Computed properties of NiAgB2Br8 (P-3m1)

NiAgB2Br8 was derived from PdAgB2F8 (P-3m1) by replacing Pd by Ni, then replacing F by Br.

Method
Structure relaxed by r2SCAN in the program VASP. Also run on that structure: LDA+U (GPAW; U = 6.2 eV on Ni 3d). Relaxed separately: PBEsol (VASP).

Computing times, on virtual CPUs of a shared Intel Xeon server
Method | k-points | One run
r2SCAN (VASP) | 6×6×4 | not given
r2SCAN (GPAW) | 6×6×4 | 7.9 min on 8 CPUs
PBEsol (VASP) | 6×6×4 | not given
LDA+U (GPAW) | 6×6×4 | 4.6 min on 6 CPUs
MGGAC (VASP) | 6×6×4 | not given
revTPSS (VASP) | 6×6×4 | not given
PBEsol+DMFT (w2dynamics) | 6×6×4 | not given
One run is the wall time to compute the 12-atom cell from scratch, at fixed geometry with those k-points, plus any analysis of its bands, orbitals and charges, which differs between methods. DMFT's k-points and times are for primitive cells, which can have fewer atoms, and one run covers its bands and all the iterations of its loop.

The cell's proportions changed by 24% as it relaxed. A machine-learned potential finds that this structure, once disturbed, distorts and gains at least 120 meV per atom. r2SCAN tends to overstate a metal's moments. r2SCAN often misses the gap of magnetic compounds like this one. The formation energy's elemental references include the Br2 molecule. The density of states is a broadened average over interpolated bands, and can be 20% or more from the value at the Fermi level itself. The spins were started parallel, and another order may lie lower. A review of the runs doubts the density of states, as the average over energy may be far from the value at the Fermi level itself, and can even change the other way.

Properties
Property | Method and value
Formation energy (eV/atom) | r2SCAN gives −0.419, PBEsol gives −0.334
Spin moment per atom (μB) | r2SCAN gives 0.08, PBEsol gives 0.08, LDA+U gives 0.09
Volume per atom (Å³) | r2SCAN gives 26.60, PBEsol gives 25.38
Density of states within 0.4 eV of E_F (states/eV per atom) | r2SCAN gives 0.23, PBEsol gives 0.26, LDA+U gives 0.28

It has no band gap in r2SCAN, and the states at the Fermi level are mainly Ni d. The hybrid HSE06 in the program VASP has no result, as it failed a test of convergence. Dynamical mean-field theory (PBEsol+DMFT in w2dynamics; U = 8.9 eV and J = 0.93 eV on Ni d; a static U of 3 eV on Br p) describes the paramagnet at 600 K. Such results depend on U and J, and a gap is typically 0.6 eV off. The paramagnet is an insulator, whose states are 12% Ni d just below the gap and 1% just above. It has a gap of about 2.5 eV and unscreened d moments of up to 1.0 μB.

Structure
The crystal is trigonal (P-3m1). Its primitive cell in POSCAR format:
NiAgB2Br8
1.0
6.9018 0 0
-3.4509 5.9771 0
0 0 7.7366
B Br Ni Ag
2 8 1 1
Direct
0.3333 0.6667 0.1929
0.6667 0.3333 0.8071
0.3333 0.6667 0.9416
0.6667 0.3333 0.0584
0.1698 0.8302 0.2811
0.8302 0.1698 0.7189
0.1698 0.3396 0.2811
0.8302 0.6604 0.7189
0.6604 0.8302 0.2811
0.3396 0.1698 0.7189
0 0 0.5
0 0 0